Relaxed structures: Ga4PAsSb2

Hydrostatic pressure was applied to Ga4PAsSb2. The atoms and the lattice relaxed at each pressure.

Ga4PAsSb2 (R3m), relaxed in r2SCAN+rVV10:
{"group": "R3m", "cell": {"a": 4.121, "c": 40.485}, "sites": [["As", "3a", 0, 0, 0.6876], ["Ga", "3a", 0, 0, 0.0019], ["Ga", "3a", 0, 0, 0.2458], ["Ga", "3a", 0, 0, 0.5039], ["Ga", "3a", 0, 0, 0.7479], ["P", "3a", 0, 0, 0.1877], ["Sb", "3a", 0, 0, 0.4386], ["Sb", "3a", 0, 0, 0.9367]]}

Ga4PAsSb2 (R3m), relaxed in HISS:
{"group": "R3m", "cell": {"a": 4.114, "c": 40.411}, "sites": [["As", "3a", 0, 0, 0.6876], ["Ga", "3a", 0, 0, 0.0018], ["Ga", "3a", 0, 0, 0.2459], ["Ga", "3a", 0, 0, 0.5038], ["Ga", "3a", 0, 0, 0.7479], ["P", "3a", 0, 0, 0.1877], ["Sb", "3a", 0, 0, 0.4386], ["Sb", "3a", 0, 0, 0.9367]]}

Ga4PAsSb2 (R3m), relaxed in HSE06:
{"group": "R3m", "cell": {"a": 4.144, "c": 40.699}, "sites": [["As", "3a", 0, 0, 0.3124], ["Ga", "3a", 0, 0, 0.2521], ["Ga", "3a", 0, 0, 0.4961], ["Ga", "3a", 0, 0, 0.7542], ["Ga", "3a", 0, 0, 0.9982], ["P", "3a", 0, 0, 0.8123], ["Sb", "3a", 0, 0, 0.0633], ["Sb", "3a", 0, 0, 0.5614]]}

Ga4PAsSb2 (R3m), at 1.5 GPa, relaxed in r2SCAN:
{"group": "R3m", "cell": {"a": 4.106, "c": 40.348}, "sites": [["As", "3a", 0, 0, 0.3125], ["Ga", "3a", 0, 0, 0.2522], ["Ga", "3a", 0, 0, 0.4961], ["Ga", "3a", 0, 0, 0.7543], ["Ga", "3a", 0, 0, 0.9981], ["P", "3a", 0, 0, 0.8124], ["Sb", "3a", 0, 0, 0.0633], ["Sb", "3a", 0, 0, 0.5613]]}

Ga4PAsSb2 (R3m), at 1.5 GPa, relaxed in PBEsol:
{"group": "R3m", "cell": {"a": 4.092, "c": 40.237}, "sites": [["As", "3a", 0, 0, 0.6875], ["Ga", "3a", 0, 0, 0.0019], ["Ga", "3a", 0, 0, 0.2456], ["Ga", "3a", 0, 0, 0.5041], ["Ga", "3a", 0, 0, 0.7478], ["P", "3a", 0, 0, 0.1875], ["Sb", "3a", 0, 0, 0.4389], ["Sb", "3a", 0, 0, 0.9368]]}

Ga4PAsSb2 (R3m), at 1.5 GPa, relaxed in r2SCAN+rVV10:
{"group": "R3m", "cell": {"a": 4.09, "c": 40.21}, "sites": [["As", "3a", 0, 0, 0.6875], ["Ga", "3a", 0, 0, 0.0019], ["Ga", "3a", 0, 0, 0.2457], ["Ga", "3a", 0, 0, 0.504], ["Ga", "3a", 0, 0, 0.7478], ["P", "3a", 0, 0, 0.1876], ["Sb", "3a", 0, 0, 0.4387], ["Sb", "3a", 0, 0, 0.9368]]}

Ga4PAsSb2 (R3m), at 1.5 GPa, relaxed in HSE06:
{"group": "R3m", "cell": {"a": 4.112, "c": 40.413}, "sites": [["As", "3a", 0, 0, 0.6875], ["Ga", "3a", 0, 0, 0.0018], ["Ga", "3a", 0, 0, 0.2458], ["Ga", "3a", 0, 0, 0.5039], ["Ga", "3a", 0, 0, 0.7479], ["P", "3a", 0, 0, 0.1876], ["Sb", "3a", 0, 0, 0.4387], ["Sb", "3a", 0, 0, 0.9367]]}

Ga4PAsSb2 (R3m), at 3 GPa, relaxed in r2SCAN:
{"group": "R3m", "cell": {"a": 4.077, "c": 40.09}, "sites": [["As", "3a", 0, 0, 0.6875], ["Ga", "3a", 0, 0, 0.0019], ["Ga", "3a", 0, 0, 0.2457], ["Ga", "3a", 0, 0, 0.504], ["Ga", "3a", 0, 0, 0.7478], ["P", "3a", 0, 0, 0.1875], ["Sb", "3a", 0, 0, 0.4388], ["Sb", "3a", 0, 0, 0.9368]]}

Ga4PAsSb2 (R3m), at 3 GPa, relaxed in PBEsol:
{"group": "R3m", "cell": {"a": 4.062, "c": 39.973}, "sites": [["As", "3a", 0, 0, 0.3126], ["Ga", "3a", 0, 0, 0.2522], ["Ga", "3a", 0, 0, 0.4958], ["Ga", "3a", 0, 0, 0.7545], ["Ga", "3a", 0, 0, 0.9981], ["P", "3a", 0, 0, 0.8126], ["Sb", "3a", 0, 0, 0.0631], ["Sb", "3a", 0, 0, 0.561]]}

Ga4PAsSb2 (R3m), at 3 GPa, relaxed in r2SCAN+rVV10:
{"group": "R3m", "cell": {"a": 4.062, "c": 39.961}, "sites": [["As", "3a", 0, 0, 0.3125], ["Ga", "3a", 0, 0, 0.2522], ["Ga", "3a", 0, 0, 0.496], ["Ga", "3a", 0, 0, 0.7544], ["Ga", "3a", 0, 0, 0.9981], ["P", "3a", 0, 0, 0.8125], ["Sb", "3a", 0, 0, 0.0631], ["Sb", "3a", 0, 0, 0.5612]]}

Ga4PAsSb2 (R3m), at 3 GPa, relaxed in HSE06:
{"group": "R3m", "cell": {"a": 4.083, "c": 40.155}, "sites": [["As", "3a", 0, 0, 0.3125], ["Ga", "3a", 0, 0, 0.2522], ["Ga", "3a", 0, 0, 0.496], ["Ga", "3a", 0, 0, 0.7543], ["Ga", "3a", 0, 0, 0.9981], ["P", "3a", 0, 0, 0.8125], ["Sb", "3a", 0, 0, 0.0632], ["Sb", "3a", 0, 0, 0.5612]]}

Ga4PAsSb2 (R3m), at 4.5 GPa, relaxed in r2SCAN:
{"group": "R3m", "cell": {"a": 4.05, "c": 39.855}, "sites": [["As", "3a", 0, 0, 0.6875], ["Ga", "3a", 0, 0, 0.0019], ["Ga", "3a", 0, 0, 0.2456], ["Ga", "3a", 0, 0, 0.504], ["Ga", "3a", 0, 0, 0.7478], ["P", "3a", 0, 0, 0.1875], ["Sb", "3a", 0, 0, 0.4389], ["Sb", "3a", 0, 0, 0.9369]]}

Ga4PAsSb2 (R3m), at 4.5 GPa, relaxed in PBEsol:
{"group": "R3m", "cell": {"a": 4.035, "c": 39.731}, "sites": [["As", "3a", 0, 0, 0.6874], ["Ga", "3a", 0, 0, 0.0019], ["Ga", "3a", 0, 0, 0.2454], ["Ga", "3a", 0, 0, 0.5042], ["Ga", "3a", 0, 0, 0.7477], ["P", "3a", 0, 0, 0.1873], ["Sb", "3a", 0, 0, 0.4391], ["Sb", "3a", 0, 0, 0.9369]]}

Ga4PAsSb2 (R3m), at 4.5 GPa, relaxed in r2SCAN+rVV10:
{"group": "R3m", "cell": {"a": 4.036, "c": 39.734}, "sites": [["As", "3a", 0, 0, 0.6874], ["Ga", "3a", 0, 0, 0.002], ["Ga", "3a", 0, 0, 0.2456], ["Ga", "3a", 0, 0, 0.5041], ["Ga", "3a", 0, 0, 0.7477], ["P", "3a", 0, 0, 0.1874], ["Sb", "3a", 0, 0, 0.4389], ["Sb", "3a", 0, 0, 0.9369]]}

Ga4PAsSb2 (R3m), at 4.5 GPa, relaxed in HSE06:
{"group": "R3m", "cell": {"a": 4.056, "c": 39.921}, "sites": [["As", "3a", 0, 0, 0.3126], ["Ga", "3a", 0, 0, 0.2522], ["Ga", "3a", 0, 0, 0.496], ["Ga", "3a", 0, 0, 0.7543], ["Ga", "3a", 0, 0, 0.9981], ["P", "3a", 0, 0, 0.8126], ["Sb", "3a", 0, 0, 0.0631], ["Sb", "3a", 0, 0, 0.5611]]}

Ga4PAsSb2 (R3m), at 6 GPa, relaxed in r2SCAN:
{"group": "R3m", "cell": {"a": 4.026, "c": 39.639}, "sites": [["As", "3a", 0, 0, 0.6874], ["Ga", "3a", 0, 0, 0.002], ["Ga", "3a", 0, 0, 0.2456], ["Ga", "3a", 0, 0, 0.5041], ["Ga", "3a", 0, 0, 0.7477], ["P", "3a", 0, 0, 0.1874], ["Sb", "3a", 0, 0, 0.4389], ["Sb", "3a", 0, 0, 0.937]]}

Ga4PAsSb2 (R3m), at 6 GPa, relaxed in PBEsol:
{"group": "R3m", "cell": {"a": 4.01, "c": 39.512}, "sites": [["As", "3a", 0, 0, 0.3126], ["Ga", "3a", 0, 0, 0.2523], ["Ga", "3a", 0, 0, 0.4957], ["Ga", "3a", 0, 0, 0.7546], ["Ga", "3a", 0, 0, 0.998], ["P", "3a", 0, 0, 0.8128], ["Sb", "3a", 0, 0, 0.063], ["Sb", "3a", 0, 0, 0.5608]]}

Ga4PAsSb2 (R3m), at 6 GPa, relaxed in r2SCAN+rVV10:
{"group": "R3m", "cell": {"a": 4.012, "c": 39.525}, "sites": [["As", "3a", 0, 0, 0.6874], ["Ga", "3a", 0, 0, 0.002], ["Ga", "3a", 0, 0, 0.2455], ["Ga", "3a", 0, 0, 0.5041], ["Ga", "3a", 0, 0, 0.7477], ["P", "3a", 0, 0, 0.1873], ["Sb", "3a", 0, 0, 0.439], ["Sb", "3a", 0, 0, 0.937]]}

Ga4PAsSb2 (R3m), at 6 GPa, relaxed in HISS:
{"group": "R3m", "cell": {"a": 4.012, "c": 39.502}, "sites": [["As", "3a", 0, 0, 0.6874], ["Ga", "3a", 0, 0, 0.0019], ["Ga", "3a", 0, 0, 0.2456], ["Ga", "3a", 0, 0, 0.504], ["Ga", "3a", 0, 0, 0.7478], ["P", "3a", 0, 0, 0.1874], ["Sb", "3a", 0, 0, 0.4389], ["Sb", "3a", 0, 0, 0.9369]]}

Ga4PAsSb2 (R3m), at 6 GPa, relaxed in HSE06:
{"group": "R3m", "cell": {"a": 4.032, "c": 39.706}, "sites": [["As", "3a", 0, 0, 0.3126], ["Ga", "3a", 0, 0, 0.2523], ["Ga", "3a", 0, 0, 0.4959], ["Ga", "3a", 0, 0, 0.7544], ["Ga", "3a", 0, 0, 0.9981], ["P", "3a", 0, 0, 0.8127], ["Sb", "3a", 0, 0, 0.063], ["Sb", "3a", 0, 0, 0.561]]}
